Relaxed structures: Hf2TiN3

Films of Hf2TiN3 with (10-10) faces were cut to different thicknesses. Each has the bulk's composition, and bare surfaces. Indices refer to the conventional cell of the ordered crystal (P-3m1). On the cubic axes of the simpler crystal in which Ti and Hf aren't told apart, (10-10) is of the type {211}. The in-plane lattice was held at the bulk's, and all atoms relaxed.

The (10-10) surface of Hf2TiN3 (P-3m1), 5.4 Å film, relaxed in PBEsol (GPAW):
12
Lattice="3.1344 0 0 0 7.6048 0 0 0 17.5163" pbc="T T F"
Hf 0 2.376 6.658
N 0 6.621 6.705
N 1.567 3.686 7.395
Ti 1.567 7.473 7.408
Hf 0 5.08 8.085
N 0 1.269 8.36
N 1.567 6.335 9.157
Hf 1.567 2.525 9.431
Ti 0 0.132 10.108
N 0 3.919 10.121
N 1.567 0.984 10.811
Hf 1.567 5.229 10.858

The (10-10) surface of Hf2TiN3 (P-3m1), 8.1 Å film, relaxed in PBEsol (GPAW):
18
Lattice="3.1344 0 0 0 7.6048 0 0 0 20.2261" pbc="T T F"
Hf 0 2.433 6.626
N 0 6.603 6.743
N 1.567 3.721 7.349
Ti 1.567 7.483 7.401
Hf 0 5.087 8.175
N 0 1.245 8.343
N 1.567 6.405 9.174
Hf 1.567 2.471 9.276
Ti 0 0 10.113
N 0 3.802 10.113
Hf 1.567 5.134 10.95
N 1.567 1.2 11.052
N 0 6.36 11.883
Hf 0 2.518 12.051
Ti 1.567 0.122 12.825
N 1.567 3.884 12.877
N 0 1.002 13.483
Hf 0 5.172 13.601

The (10-10) surface of Hf2TiN3 (P-3m1), 10.8 Å film, relaxed in PBEsol (GPAW):
24
Lattice="3.1344 0 0 0 7.6048 0 0 0 22.9358" pbc="T T F"
Hf 0 2.416 6.62
N 0 6.588 6.749
N 1.567 3.732 7.344
Ti 1.567 7.463 7.411
Hf 0 5.062 8.165
N 0 1.232 8.327
N 1.567 6.384 9.196
Hf 1.567 2.483 9.251
Ti 0 0.077 10.096
N 0 3.827 10.094
Hf 1.567 5.143 11.006
N 1.567 1.175 11.051
Hf 0 2.462 11.93
N 0 6.43 11.885
N 1.567 3.778 12.841
Ti 1.567 7.528 12.84
N 0 1.221 13.739
Hf 0 5.122 13.685
N 1.567 6.373 14.609
Hf 1.567 2.543 14.771
Ti 0 0.142 15.525
N 0 3.873 15.591
N 1.567 1.017 16.187
Hf 1.567 5.189 16.316
